NaCu4S3O (P3m1)

This crystal was derived from NaCu4S4 (P-3m1) by replacing 25% of the S by O in an ordered pattern.

We optimised the atoms and lattice with plane-wave PBE in VASP, keeping the symmetry. For comparison we relaxed it with the machine-learned potential MACE-MPA-0.

Computing times, on virtual CPUs of a shared server
Method | k-points | One run
PBE (VASP) | 10×10×3 | not given
SCAN (GPAW) | 10×10×3 | 6.8 min on 6 CPUs
MACE-MPA-0 | n/a | under 1 s on 1 CPU
One run is the wall time to compute the 9-atom cell from scratch, at fixed geometry with those k-points, plus any analysis of its bands, orbitals and charges, which differs between methods.

A machine-learned potential finds that this structure, once disturbed, distorts and gains at least 21 meV per atom. The density of states is a broadened average over interpolated bands, and can be 20% or more from the value at the Fermi level itself. The formation energy's elemental references include the S8 molecule.

data_NaCu4S3O
_symmetry_space_group_name_H-M 'P3m1'
_symmetry_Int_Tables_number 156
_cell_length_a 3.782
_cell_length_b 3.782
_cell_length_c 11.732
_cell_angle_alpha 90
_cell_angle_beta 90
_cell_angle_gamma 120
loop_
_atom_site_label
_atom_site_fract_x
_atom_site_fract_y
_atom_site_fract_z
Na1 0 0 0.5018
O1 0 0 0.927
S1 0 0 0.069
S2 0.6667 0.3333 0.6687
S3 0.3333 0.6667 0.3363
Cu1 0.6667 0.3333 0.8586
Cu2 0.3333 0.6667 0.134
Cu3 0.3333 0.6667 0.7033
Cu4 0.6667 0.3333 0.3012

Property | PBE | MACE-MPA-0
Formation energy (eV/atom) | −0.388 | −0.424
Volume per atom (Å³) | 16.15 | 16.11
Density of states within 0.4 eV of E_F (states/eV per atom) | 0.29 | n/a

It has no band gap in PBE, and the states at the Fermi level are mainly Cu d and S p.

At 0 K, MACE-MPA-0 finds it unstable, with imaginary vibration at the zone centre (down to 69i cm⁻¹).